Relaxed structures: Sc4Nb4Sn3Ge

In Sc4Nb4Sn3Ge, every Nb atom was replaced by Mo or Ta. Each began in the structure of Sc4Nb4Sn3Ge, and the atoms and the lattice relaxed within its symmetry.

Sc4Nb4Sn3Ge (I4mm), relaxed in vdW-DF3-opt1 (Quantum ESPRESSO):
{"group": "I4mm", "cell": {"a": 5.666, "c": 15.262}, "sites": [["Ge", "2a", 0, 0, 0.8819], ["Nb", "8c", 0.2475, 0.2475, 0.7526], ["Sc", "2a", 0, 0, 0.07], ["Sc", "2a", 0, 0, 0.5791], ["Sc", "4b", 0, 0.5, 0.4209], ["Sn", "2a", 0, 0, 0.389], ["Sn", "4b", 0, 0.5, 0.1139]]}

Sc4Nb4Sn3Ge (I4mm), relaxed in r2SCAN+SOC (our DFT code):
{"group": "I4mm", "cell": {"a": 5.726, "c": 15.343}, "sites": [["Ge", "2a", 0, 0, 0.8809], ["Nb", "8c", 0.2474, 0.2474, 0.7525], ["Sc", "2a", 0, 0, 0.0711], ["Sc", "2a", 0, 0, 0.5795], ["Sc", "4b", 0, 0.5, 0.4205], ["Sn", "2a", 0, 0, 0.388], ["Sn", "4b", 0, 0.5, 0.1148]]}

Sc4Nb4Sn3Ge (I4mm), relaxed in HSE06 (our DFT code):
{"group": "I4mm", "cell": {"a": 5.722, "c": 15.278}, "sites": [["Ge", "2a", 0, 0, 0.88], ["Nb", "8c", 0.2472, 0.2472, 0.7524], ["Sc", "2a", 0, 0, 0.0715], ["Sc", "2a", 0, 0, 0.5796], ["Sc", "4b", 0, 0.5, 0.4204], ["Sn", "2a", 0, 0, 0.3872], ["Sn", "4b", 0, 0.5, 0.1156]]}

Sc4Nb4Sn3Ge (I4mm), relaxed in HSE12s+SOC (our DFT code):
{"group": "I4mm", "cell": {"a": 5.727, "c": 15.266}, "sites": [["Ge", "2a", 0, 0, 0.8799], ["Nb", "8c", 0.247, 0.247, 0.7524], ["Sc", "2a", 0, 0, 0.0716], ["Sc", "2a", 0, 0, 0.5796], ["Sc", "4b", 0, 0.5, 0.4204], ["Sn", "2a", 0, 0, 0.3868], ["Sn", "4b", 0, 0.5, 0.1158]]}

Sc4Mo4Sn3Ge (I4mm), unstable to distortion according to a learned potential, relaxed in PBEsol (our DFT code):
{"group": "I4mm", "cell": {"a": 5.508, "c": 15.099}, "sites": [["Ge", "2a", 0, 0, 0.8798], ["Mo", "8c", 0.2451, 0.2451, 0.7528], ["Sc", "2a", 0, 0, 0.0676], ["Sc", "2a", 0, 0, 0.5747], ["Sc", "4b", 0, 0.5, 0.4233], ["Sn", "2a", 0, 0, 0.3839], ["Sn", "4b", 0, 0.5, 0.1181]]}

Sc4Mo4Sn3Ge (I4mm), unstable to distortion according to a learned potential, relaxed in r2SCAN+SOC (our DFT code):
{"group": "I4mm", "cell": {"a": 5.553, "c": 15.242}, "sites": [["Ge", "2a", 0, 0, 0.8794], ["Mo", "8c", 0.2447, 0.2447, 0.7528], ["Sc", "2a", 0, 0, 0.0671], ["Sc", "2a", 0, 0, 0.5741], ["Sc", "4b", 0, 0.5, 0.4238], ["Sn", "2a", 0, 0, 0.3831], ["Sn", "4b", 0, 0.5, 0.1187]]}

Sc4Mo4Sn3Ge (I4mm), unstable to distortion according to a learned potential, relaxed in HSE06 (our DFT code):
{"group": "I4mm", "cell": {"a": 5.525, "c": 15.249}, "sites": [["Ge", "2a", 0, 0, 0.8782], ["Mo", "8c", 0.2451, 0.2451, 0.7528], ["Sc", "2a", 0, 0, 0.066], ["Sc", "2a", 0, 0, 0.5729], ["Sc", "4b", 0, 0.5, 0.425], ["Sn", "2a", 0, 0, 0.3823], ["Sn", "4b", 0, 0.5, 0.1197]]}

Sc4Mo4Sn3Ge (I4mm), unstable to distortion according to a learned potential, relaxed in HSE12s+SOC (our DFT code):
{"group": "I4mm", "cell": {"a": 5.523, "c": 15.24}, "sites": [["Ge", "2a", 0, 0, 0.8781], ["Mo", "8c", 0.2448, 0.2448, 0.7528], ["Sc", "2a", 0, 0, 0.0661], ["Sc", "2a", 0, 0, 0.5729], ["Sc", "4b", 0, 0.5, 0.425], ["Sn", "2a", 0, 0, 0.382], ["Sn", "4b", 0, 0.5, 0.1199]]}

Sc4Ta4Sn3Ge (I4mm), relaxed in PBEsol (our DFT code):
{"group": "I4mm", "cell": {"a": 5.668, "c": 15.17}, "sites": [["Ge", "2a", 0, 0, 0.8813], ["Sc", "2a", 0, 0, 0.0717], ["Sc", "2a", 0, 0, 0.5809], ["Sc", "4b", 0, 0.5, 0.4196], ["Sn", "2a", 0, 0, 0.3896], ["Sn", "4b", 0, 0.5, 0.1137], ["Ta", "8c", 0.248, 0.248, 0.7525]]}

Sc4Ta4Sn3Ge (I4mm), relaxed in vdW-DF3-opt1 (Quantum ESPRESSO):
{"group": "I4mm", "cell": {"a": 5.673, "c": 15.172}, "sites": [["Ge", "2a", 0, 0, 0.8822], ["Sc", "2a", 0, 0, 0.0717], ["Sc", "2a", 0, 0, 0.5813], ["Sc", "4b", 0, 0.5, 0.4192], ["Sn", "2a", 0, 0, 0.3904], ["Sn", "4b", 0, 0.5, 0.1129], ["Ta", "8c", 0.248, 0.248, 0.7525]]}

Sc4Ta4Sn3Ge (I4mm), relaxed in r2SCAN+SOC (our DFT code):
{"group": "I4mm", "cell": {"a": 5.732, "c": 15.223}, "sites": [["Ge", "2a", 0, 0, 0.881], ["Sc", "2a", 0, 0, 0.0734], ["Sc", "2a", 0, 0, 0.582], ["Sc", "4b", 0, 0.5, 0.4186], ["Sn", "2a", 0, 0, 0.389], ["Sn", "4b", 0, 0.5, 0.1141], ["Ta", "8c", 0.2478, 0.2478, 0.7523]]}

Sc4Ta4Sn3Ge (I4mm), relaxed in HSE06 (our DFT code):
{"group": "I4mm", "cell": {"a": 5.732, "c": 15.204}, "sites": [["Ge", "2a", 0, 0, 0.8807], ["Sc", "2a", 0, 0, 0.0732], ["Sc", "2a", 0, 0, 0.5818], ["Sc", "4b", 0, 0.5, 0.4189], ["Sn", "2a", 0, 0, 0.3886], ["Sn", "4b", 0, 0.5, 0.1144], ["Ta", "8c", 0.2478, 0.2478, 0.7523]]}

Sc4Ta4Sn3Ge (I4mm), relaxed in HSE12s+SOC (our DFT code):
{"group": "I4mm", "cell": {"a": 5.745, "c": 15.165}, "sites": [["Ge", "2a", 0, 0, 0.8805], ["Sc", "2a", 0, 0, 0.0738], ["Sc", "2a", 0, 0, 0.5823], ["Sc", "4b", 0, 0.5, 0.4184], ["Sn", "2a", 0, 0, 0.3883], ["Sn", "4b", 0, 0.5, 0.1146], ["Ta", "8c", 0.2476, 0.2476, 0.7523]]}

Sc4Mo4Sn3Ge (I4mm), held on the lattice of Sc4Nb4Sn3Ge, relaxed in r2SCAN (our DFT code):
{"group": "I4mm", "cell": {"a": 5.726, "c": 15.351}, "sites": [["Ge", "2a", 0, 0, 0.8894], ["Mo", "8c", 0.224, 0.224, 0.7529], ["Sc", "2a", 0, 0, 0.0771], ["Sc", "2a", 0, 0, 0.5734], ["Sc", "4b", 0, 0.5, 0.4189], ["Sn", "2a", 0, 0, 0.3718], ["Sn", "4b", 0, 0.5, 0.1195]]}

Sc4Mo4Sn3Ge (I4mm), held on the lattice of Sc4Nb4Sn3Ge, relaxed in PBEsol (our DFT code):
{"group": "I4mm", "cell": {"a": 5.659, "c": 15.257}, "sites": [["Ge", "2a", 0, 0, 0.8873], ["Mo", "8c", 0.2288, 0.2288, 0.7528], ["Sc", "2a", 0, 0, 0.0754], ["Sc", "2a", 0, 0, 0.5734], ["Sc", "4b", 0, 0.5, 0.4198], ["Sn", "2a", 0, 0, 0.3742], ["Sn", "4b", 0, 0.5, 0.1194]]}

Sc4Mo4Sn3Ge (I4mm), held on the lattice of Sc4Nb4Sn3Ge, relaxed in r2SCAN+SOC (our DFT code):
{"group": "I4mm", "cell": {"a": 5.726, "c": 15.343}, "sites": [["Ge", "2a", 0, 0, 0.8896], ["Mo", "8c", 0.224, 0.224, 0.7529], ["Sc", "2a", 0, 0, 0.0772], ["Sc", "2a", 0, 0, 0.5733], ["Sc", "4b", 0, 0.5, 0.4189], ["Sn", "2a", 0, 0, 0.3718], ["Sn", "4b", 0, 0.5, 0.1194]]}

Sc4Mo4Sn3Ge (I4mm), held on the lattice of Sc4Nb4Sn3Ge, relaxed in HSE06 (our DFT code):
{"group": "I4mm", "cell": {"a": 5.722, "c": 15.278}, "sites": [["Ge", "2a", 0, 0, 0.8906], ["Mo", "8c", 0.2201, 0.2201, 0.7529], ["Sc", "2a", 0, 0, 0.0783], ["Sc", "2a", 0, 0, 0.5729], ["Sc", "4b", 0, 0.5, 0.4188], ["Sn", "2a", 0, 0, 0.3693], ["Sn", "4b", 0, 0.5, 0.1199]]}

Sc4Mo4Sn3Ge (I4mm), held on the lattice of Sc4Nb4Sn3Ge, relaxed in HSE12s+SOC (our DFT code):
{"group": "I4mm", "cell": {"a": 5.727, "c": 15.266}, "sites": [["Ge", "2a", 0, 0, 0.8891], ["Mo", "8c", 0.221, 0.221, 0.7528], ["Sc", "2a", 0, 0, 0.0782], ["Sc", "2a", 0, 0, 0.5738], ["Sc", "4b", 0, 0.5, 0.4188], ["Sn", "2a", 0, 0, 0.3691], ["Sn", "4b", 0, 0.5, 0.1206]]}
